Relaxed structures: Sc2AuAg3

In Sc2AuAg3, one Ag atom in 12 (next to 5 Ag and 5 Sc) was replaced by Cd, In or Pb. All runs used one cell of 24 atoms, in which the atoms and the lattice relaxed.

Sc2AuAg3 (P4mm), relaxed in r2SCAN+rVV10:
{"group": "P4mm", "cell": {"a": 3.517, "c": 8.831}, "sites": [["Ag", "1a", 0, 0, 0.1757], ["Ag", "1b", 0.5, 0.5, 0.3381], ["Ag", "1b", 0.5, 0.5, 0.6704], ["Au", "1a", 0, 0, 0.8445], ["Sc", "1a", 0, 0, 0.5084], ["Sc", "1b", 0.5, 0.5, 0.9991]]}

Cd substituting for Ag (next to 5 Ag and 5 Sc) in Sc2AuAg3 (P4mm), 1 in 12, relaxed in r2SCAN:
{"group": "I4mm", "cell": {"a": 7.088, "c": 17.792}, "sites": [["Ag", "2a", 0, 0, 0.1657], ["Ag", "2a", 0, 0, 0.6642], ["Ag", "2a", 0, 0, 0.8313], ["Ag", "4b", 0, 0.5, 0.1643], ["Ag", "4b", 0, 0.5, 0.3301], ["Ag", "8c", 0.2487, 0.2487, 0.9123], ["Au", "8c", 0.2491, 0.2491, 0.0776], ["Cd", "2a", 0, 0, 0.3344], ["Sc", "2a", 0, 0, 0.0009], ["Sc", "2a", 0, 0, 0.5036], ["Sc", "4b", 0, 0.5, 0.0006], ["Sc", "8c", 0.2466, 0.2466, 0.7445]]}

Cd substituting for Ag (next to 5 Ag and 5 Sc) in Sc2AuAg3 (P4mm), 1 in 12, relaxed in PBEsol:
{"group": "I4mm", "cell": {"a": 7.026, "c": 17.595}, "sites": [["Ag", "2a", 0, 0, 0.1656], ["Ag", "2a", 0, 0, 0.6641], ["Ag", "2a", 0, 0, 0.8312], ["Ag", "4b", 0, 0.5, 0.1642], ["Ag", "4b", 0, 0.5, 0.3301], ["Ag", "8c", 0.2488, 0.2488, 0.9125], ["Au", "8c", 0.2491, 0.2491, 0.078], ["Cd", "2a", 0, 0, 0.334], ["Sc", "2a", 0, 0, 0.0004], ["Sc", "2a", 0, 0, 0.5029], ["Sc", "4b", 0, 0.5, 0], ["Sc", "8c", 0.2465, 0.2465, 0.7448]]}

Cd substituting for Ag (next to 5 Ag and 5 Sc) in Sc2AuAg3 (P4mm), 1 in 12, relaxed in r2SCAN+rVV10:
{"group": "I4mm", "cell": {"a": 7.048, "c": 17.718}, "sites": [["Ag", "2a", 0, 0, 0.1656], ["Ag", "2a", 0, 0, 0.6641], ["Ag", "2a", 0, 0, 0.8313], ["Ag", "4b", 0, 0.5, 0.1642], ["Ag", "4b", 0, 0.5, 0.3302], ["Ag", "8c", 0.2487, 0.2487, 0.9123], ["Au", "8c", 0.249, 0.249, 0.0778], ["Cd", "2a", 0, 0, 0.3344], ["Sc", "2a", 0, 0, 0.0006], ["Sc", "2a", 0, 0, 0.5033], ["Sc", "4b", 0, 0.5, 0.0003], ["Sc", "8c", 0.2466, 0.2466, 0.7446]]}

Cd substituting for Ag (next to 5 Ag and 5 Sc) in Sc2AuAg3 (P4mm), 1 in 12, relaxed in HSE06:
{"group": "I4mm", "cell": {"a": 7.1, "c": 17.923}, "sites": [["Ag", "2a", 0, 0, 0.1654], ["Ag", "2a", 0, 0, 0.6638], ["Ag", "2a", 0, 0, 0.831], ["Ag", "4b", 0, 0.5, 0.164], ["Ag", "4b", 0, 0.5, 0.3297], ["Ag", "8c", 0.2488, 0.2488, 0.9128], ["Au", "8c", 0.249, 0.249, 0.0777], ["Cd", "2a", 0, 0, 0.3343], ["Sc", "2a", 0, 0, 0.0011], ["Sc", "2a", 0, 0, 0.5039], ["Sc", "4b", 0, 0.5, 0.001], ["Sc", "8c", 0.2463, 0.2463, 0.7442]]}

In substituting for Ag (next to 5 Ag and 5 Sc) in Sc2AuAg3 (P4mm), 1 in 12, relaxed in r2SCAN:
{"group": "I4mm", "cell": {"a": 7.103, "c": 17.802}, "sites": [["Ag", "2a", 0, 0, 0.1646], ["Ag", "2a", 0, 0, 0.664], ["Ag", "2a", 0, 0, 0.8311], ["Ag", "4b", 0, 0.5, 0.1641], ["Ag", "4b", 0, 0.5, 0.3298], ["Ag", "8c", 0.2468, 0.2468, 0.9124], ["Au", "8c", 0.249, 0.249, 0.0778], ["In", "2a", 0, 0, 0.3357], ["Sc", "2a", 0, 0, 0.0005], ["Sc", "2a", 0, 0, 0.5049], ["Sc", "4b", 0, 0.5, 0.001], ["Sc", "8c", 0.2451, 0.2451, 0.7441]]}

In substituting for Ag (next to 5 Ag and 5 Sc) in Sc2AuAg3 (P4mm), 1 in 12, relaxed in PBEsol:
{"group": "I4mm", "cell": {"a": 7.038, "c": 17.614}, "sites": [["Ag", "2a", 0, 0, 0.1648], ["Ag", "2a", 0, 0, 0.6638], ["Ag", "2a", 0, 0, 0.8311], ["Ag", "4b", 0, 0.5, 0.1639], ["Ag", "4b", 0, 0.5, 0.3298], ["Ag", "8c", 0.2473, 0.2473, 0.9125], ["Au", "8c", 0.2489, 0.2489, 0.0781], ["In", "2a", 0, 0, 0.3354], ["Sc", "2a", 0, 0, 0.0001], ["Sc", "2a", 0, 0, 0.5044], ["Sc", "4b", 0, 0.5, 0.0003], ["Sc", "8c", 0.2449, 0.2449, 0.7443]]}

In substituting for Ag (next to 5 Ag and 5 Sc) in Sc2AuAg3 (P4mm), 1 in 12, relaxed in r2SCAN+rVV10:
{"group": "I4mm", "cell": {"a": 7.063, "c": 17.729}, "sites": [["Ag", "2a", 0, 0, 0.1646], ["Ag", "2a", 0, 0, 0.6638], ["Ag", "2a", 0, 0, 0.8312], ["Ag", "4b", 0, 0.5, 0.1639], ["Ag", "4b", 0, 0.5, 0.3299], ["Ag", "8c", 0.247, 0.247, 0.9124], ["Au", "8c", 0.2489, 0.2489, 0.078], ["In", "2a", 0, 0, 0.3356], ["Sc", "2a", 0, 0, 0.0003], ["Sc", "2a", 0, 0, 0.5047], ["Sc", "4b", 0, 0.5, 0.0006], ["Sc", "8c", 0.245, 0.245, 0.7442]]}

In substituting for Ag (next to 5 Ag and 5 Sc) in Sc2AuAg3 (P4mm), 1 in 12, relaxed in HSE06:
{"group": "I4mm", "cell": {"a": 7.116, "c": 17.909}, "sites": [["Ag", "2a", 0, 0, 0.1644], ["Ag", "2a", 0, 0, 0.6636], ["Ag", "2a", 0, 0, 0.8311], ["Ag", "4b", 0, 0.5, 0.1639], ["Ag", "4b", 0, 0.5, 0.3296], ["Ag", "8c", 0.2475, 0.2475, 0.9126], ["Au", "8c", 0.2489, 0.2489, 0.0778], ["In", "2a", 0, 0, 0.3355], ["Sc", "2a", 0, 0, 0.0003], ["Sc", "2a", 0, 0, 0.505], ["Sc", "4b", 0, 0.5, 0.0012], ["Sc", "8c", 0.2447, 0.2447, 0.7442]]}

Pb substituting for Ag (next to 5 Ag and 5 Sc) in Sc2AuAg3 (P4mm), 1 in 12, relaxed in r2SCAN:
{"group": "I4mm", "cell": {"a": 7.129, "c": 17.844}, "sites": [["Ag", "2a", 0, 0, 0.1611], ["Ag", "2a", 0, 0, 0.6629], ["Ag", "2a", 0, 0, 0.8288], ["Ag", "4b", 0, 0.5, 0.1643], ["Ag", "4b", 0, 0.5, 0.33], ["Ag", "8c", 0.2388, 0.2388, 0.9134], ["Au", "8c", 0.2495, 0.2495, 0.5782], ["Pb", "2a", 0, 0, 0.3357], ["Sc", "2a", 0, 0, 0.0018], ["Sc", "2a", 0, 0, 0.505], ["Sc", "4b", 0, 0.5, 0.0026], ["Sc", "8c", 0.2436, 0.2436, 0.743]]}

Pb substituting for Ag (next to 5 Ag and 5 Sc) in Sc2AuAg3 (P4mm), 1 in 12, relaxed in PBEsol:
{"group": "I4mm", "cell": {"a": 7.061, "c": 17.661}, "sites": [["Ag", "2a", 0, 0, 0.1616], ["Ag", "2a", 0, 0, 0.6628], ["Ag", "2a", 0, 0, 0.8292], ["Ag", "4b", 0, 0.5, 0.164], ["Ag", "4b", 0, 0.5, 0.3298], ["Ag", "8c", 0.24, 0.24, 0.9135], ["Au", "8c", 0.2498, 0.2498, 0.5785], ["Pb", "2a", 0, 0, 0.3357], ["Sc", "2a", 0, 0, 0.0013], ["Sc", "2a", 0, 0, 0.5046], ["Sc", "4b", 0, 0.5, 0.0017], ["Sc", "8c", 0.2434, 0.2434, 0.7433]]}

Pb substituting for Ag (next to 5 Ag and 5 Sc) in Sc2AuAg3 (P4mm), 1 in 12, relaxed in r2SCAN+rVV10:
{"group": "I4mm", "cell": {"a": 7.089, "c": 17.767}, "sites": [["Ag", "2a", 0, 0, 0.1612], ["Ag", "2a", 0, 0, 0.6628], ["Ag", "2a", 0, 0, 0.829], ["Ag", "4b", 0, 0.5, 0.1642], ["Ag", "4b", 0, 0.5, 0.3301], ["Ag", "8c", 0.2393, 0.2393, 0.9134], ["Au", "8c", 0.2497, 0.2497, 0.5784], ["Pb", "2a", 0, 0, 0.3357], ["Sc", "2a", 0, 0, 0.0015], ["Sc", "2a", 0, 0, 0.5047], ["Sc", "4b", 0, 0.5, 0.0023], ["Sc", "8c", 0.2436, 0.2436, 0.7431]]}

Pb substituting for Ag (next to 5 Ag and 5 Sc) in Sc2AuAg3 (P4mm), 1 in 12, relaxed in HSE06:
{"group": "I4mm", "cell": {"a": 7.146, "c": 17.925}, "sites": [["Ag", "2a", 0, 0, 0.161], ["Ag", "2a", 0, 0, 0.6625], ["Ag", "2a", 0, 0, 0.829], ["Ag", "4b", 0, 0.5, 0.1641], ["Ag", "4b", 0, 0.5, 0.3297], ["Ag", "8c", 0.2401, 0.2401, 0.9136], ["Au", "8c", 0.2496, 0.2496, 0.5784], ["Pb", "2a", 0, 0, 0.3353], ["Sc", "2a", 0, 0, 0.0017], ["Sc", "2a", 0, 0, 0.5052], ["Sc", "4b", 0, 0.5, 0.0031], ["Sc", "8c", 0.2431, 0.2431, 0.7427]]}
